Relaxed structures: GaAl4Sb5

Films of GaAl4Sb5 with (11-20) faces were cut to different thicknesses. Each has the bulk's composition, and bare surfaces. Indices refer to the conventional cell of the ordered crystal (R3m). On the cubic axes of the simpler crystal in which Al and Ga aren't told apart, (11-20) is of the type {110}. The in-plane lattice was held at the bulk's, and all atoms relaxed.

The (11-20) surface of GaAl4Sb5 (R3m), 4.4 Å film, relaxed in PBE (VASP):
20
Lattice="18.1492 0.0024 0 -1.0705 7.5555 0 0 0 15.2037" pbc="T T F"
Sb 11.91 0.21 6.214
Sb 4.44 1.704 6.207
Sb 15.119 3.224 6.222
Sb 7.633 4.744 6.215
Sb 0.183 6.214 6.21
Ga 14.252 0.931 7.305
Al 6.756 2.463 7.331
Al 17.454 3.94 7.34
Al 9.954 5.492 7.338
Al 2.497 6.979 7.334
Al 17.989 0.162 7.863
Al 10.489 1.714 7.865
Al 3.032 3.202 7.869
Ga 13.717 4.709 7.899
Al 6.221 6.24 7.873
Sb 8.169 0.967 8.989
Sb 0.719 2.436 8.994
Sb 11.375 3.988 8.99
Sb 3.905 5.482 8.996
Sb 14.584 7.002 8.982

The (11-20) surface of GaAl4Sb5 (R3m), 6.6 Å film, relaxed in PBE (VASP):
30
Lattice="18.1492 0.0024 0 -1.0705 7.5555 0 0 0 17.4073" pbc="T T F"
Sb 11.722 0.394 6.244
Sb 4.24 1.919 6.243
Sb 14.919 3.433 6.243
Sb 7.445 4.938 6.243
Sb -0.025 6.452 6.236
Ga 14.253 0.929 6.942
Al 6.755 2.458 6.987
Al 17.443 3.969 6.974
Al 9.961 5.47 6.994
Al 2.487 6.991 6.984
Sb 8.179 0.945 8.704
Al 10.895 1.264 8.704
Sb 0.703 2.457 8.704
Al 3.418 2.79 8.704
Sb 11.39 3.959 8.704
Ga 14.109 4.323 8.704
Sb 3.907 5.482 8.704
Al 6.621 5.808 8.704
Sb 14.595 7.008 8.704
Al -0.84 7.314 8.704
Al 6.755 2.458 10.421
Al 17.443 3.969 10.434
Al 9.961 5.47 10.413
Al 2.487 6.991 10.423
Ga 14.253 0.929 10.465
Sb 11.722 0.394 11.163
Sb 4.24 1.919 11.165
Sb 14.919 3.433 11.165
Sb 7.445 4.938 11.165
Sb -0.025 6.452 11.171

The (11-20) surface of GaAl4Sb5 (R3m), 8.8 Å film, relaxed in PBE (VASP):
40
Lattice="18.1492 0.0024 0 -1.0705 7.5555 0 0 0 19.611" pbc="T T F"
Sb 11.723 0.397 6.203
Sb 4.242 1.914 6.203
Sb 14.914 3.432 6.218
Sb 7.444 4.936 6.206
Sb -0.023 6.444 6.196
Ga 14.2 0.984 7.046
Al 6.701 2.515 7.088
Al 17.387 4.024 7.081
Al 9.906 5.534 7.094
Al 2.435 7.046 7.087
Al 10.813 1.365 8.564
Al 3.336 2.88 8.564
Ga 14.007 4.416 8.578
Al 6.539 5.902 8.566
Al -0.931 7.408 8.559
Sb 8.125 1.009 8.776
Sb 0.65 2.516 8.779
Sb 11.326 4.027 8.783
Sb 3.853 5.541 8.78
Sb 14.532 7.068 8.776
Sb 11.861 0.249 10.828
Sb 4.388 1.764 10.831
Sb 15.068 3.29 10.835
Sb 7.589 4.786 10.835
Sb 0.115 6.294 10.832
Ga 14.542 0.639 11.033
Al 7.074 2.124 11.045
Al 10.278 5.143 11.047
Al 2.801 6.657 11.047
Al -0.396 3.63 11.052
Al 17.922 0.246 12.53
Al 10.441 1.756 12.517
Al 2.97 3.268 12.524
Al 6.166 6.292 12.523
Ga 13.665 4.761 12.565
Sb 7.98 1.158 13.405
Sb 0.513 2.666 13.415
Sb 11.187 4.174 13.409
Sb 3.707 5.691 13.408
Sb 14.378 7.21 13.393
